Relaxed structures: Pb3SnSe4

In Pb3SnSe4, every Sn atom was replaced by Mg, Zn or Ge. Each began in the structure of Pb3SnSe4, and the atoms and the lattice relaxed within its symmetry.

Pb3SnSe4 (R-3m), relaxed in HSE06 (VASP):
{"group": "R-3m", "cell": {"a": 4.333, "c": 42.516}, "sites": [["Pb", "3a", 0, 0, 0], ["Pb", "6c", 0, 0, 0.249], ["Se", "6c", 0, 0, 0.1268], ["Se", "6c", 0, 0, 0.3755], ["Sn", "3b", 0, 0, 0.5]]}

Pb3MgSe4 (R-3m), relaxed in HSE06 (VASP):
{"group": "R-3m", "cell": {"a": 4.228, "c": 41.936}, "sites": [["Mg", "3b", 0, 0, 0.5], ["Pb", "3a", 0, 0, 0], ["Pb", "6c", 0, 0, 0.2459], ["Se", "6c", 0, 0, 0.1325], ["Se", "6c", 0, 0, 0.3771]]}

Pb3ZnSe4 (R-3m), unstable to distortion according to a learned potential, relaxed in HSE06 (VASP):
{"group": "R-3m", "cell": {"a": 4.201, "c": 41.598}, "sites": [["Pb", "3a", 0, 0, 0], ["Pb", "6c", 0, 0, 0.2447], ["Se", "6c", 0, 0, 0.134], ["Se", "6c", 0, 0, 0.3777], ["Zn", "3b", 0, 0, 0.5]]}

Pb3ZnSe4 (R-3m), unstable to distortion according to a learned potential, relaxed in r2SCAN (VASP):
{"group": "R-3m", "cell": {"a": 4.199, "c": 41.754}, "sites": [["Pb", "3a", 0, 0, 0], ["Pb", "6c", 0, 0, 0.2446], ["Se", "6c", 0, 0, 0.1341], ["Se", "6c", 0, 0, 0.3778], ["Zn", "3b", 0, 0, 0.5]]}

Pb3GeSe4 (R-3m), unstable to distortion according to a learned potential, relaxed in HSE06 (VASP):
{"group": "R-3m", "cell": {"a": 4.255, "c": 41.996}, "sites": [["Ge", "3b", 0, 0, 0.5], ["Pb", "3a", 0, 0, 0], ["Pb", "6c", 0, 0, 0.2463], ["Se", "6c", 0, 0, 0.1309], ["Se", "6c", 0, 0, 0.3768]]}

Pb3GeSe4 (R-3m), unstable to distortion according to a learned potential, relaxed in r2SCAN (VASP):
{"group": "R-3m", "cell": {"a": 4.262, "c": 42.073}, "sites": [["Ge", "3b", 0, 0, 0.5], ["Pb", "3a", 0, 0, 0], ["Pb", "6c", 0, 0, 0.2462], ["Se", "6c", 0, 0, 0.1309], ["Se", "6c", 0, 0, 0.3769]]}

Pb3GeSe4 (R-3m), held on the lattice of Pb3SnSe4, relaxed in HSE06 (VASP):
{"group": "R-3m", "cell": {"a": 4.334, "c": 42.504}, "sites": [["Ge", "3b", 0, 0, 0.5], ["Pb", "3a", 0, 0, 0], ["Pb", "6c", 0, 0, 0.2464], ["Se", "6c", 0, 0, 0.1307], ["Se", "6c", 0, 0, 0.3768]]}

Pb3GeSe4 (R-3m), held on the lattice of Pb3SnSe4, relaxed in r2SCAN (VASP):
{"group": "R-3m", "cell": {"a": 4.34, "c": 42.56}, "sites": [["Ge", "3b", 0, 0, 0.5], ["Pb", "3a", 0, 0, 0], ["Pb", "6c", 0, 0, 0.2463], ["Se", "6c", 0, 0, 0.1307], ["Se", "6c", 0, 0, 0.3768]]}
